Relaxed structures: MgCd2Hg3Te6

In MgCd2Hg3Te6, every Te atom was replaced by S or Se. Each began in the structure of MgCd2Hg3Te6, and the atoms and the lattice relaxed within its symmetry.

MgCd2Hg3S6 (P3m1), relaxed in PBEsol (VASP):
{"group": "P3m1", "cell": {"a": 4.131, "c": 20.108}, "sites": [["Cd", "1b", "1/3", "2/3", 0.1671], ["Cd", "1c", "2/3", "1/3", 0.3344], ["Hg", "1a", 0, 0, 0.5044], ["Hg", "1a", 0, 0, 0.999], ["Hg", "1c", "2/3", "1/3", 0.829], ["Mg", "1b", "1/3", "2/3", 0.6644], ["S", "1a", 0, 0, 0.1258], ["S", "1a", 0, 0, 0.6312], ["S", "1b", "1/3", "2/3", 0.293], ["S", "1b", "1/3", "2/3", 0.7861], ["S", "1c", "2/3", "1/3", 0.4602], ["S", "1c", "2/3", "1/3", 0.9555]]}
